Relaxed structures: LaPtSb

One point defect at a time was put into LaPtSb: Sb vacancy; La vacancy. The perfect cell has 24 atoms. Its lattice was held, and the atoms relaxed.

A neutral Sb vacancy in LaPtSb (F-43m), 24-atom cell, spin-polarized, relaxed in PBEsol (GPAW):
{"group": "F-43m", "cell": {"a": 13.531}, "sites": [["La", "4c", 0.25, 0.25, 0.25], ["La", "4d", 0.25, 0.25, 0.75], ["La", "24f", 0, 0, 0.2456], ["Pt", "16e", 0.1236, 0.1236, 0.3764], ["Pt", "16e", 0.1321, 0.1321, 0.8679], ["Sb", "4b", 0, 0, 0.5], ["Sb", "24g", 0.0019, 0.25, 0.25]]}

A neutral La vacancy in LaPtSb (F-43m), 24-atom cell, relaxed in PBEsol (GPAW):
{"group": "F-43m", "cell": {"a": 13.531}, "sites": [["La", "4c", 0.25, 0.25, 0.25], ["La", "24f", 0, 0, 0.2509], ["Pt", "16e", 0.1262, 0.1262, 0.3738], ["Pt", "16e", 0.1281, 0.1281, 0.8719], ["Sb", "4a", 0, 0, 0], ["Sb", "4b", 0, 0, 0.5], ["Sb", "24g", 0.0095, 0.25, 0.75]]}
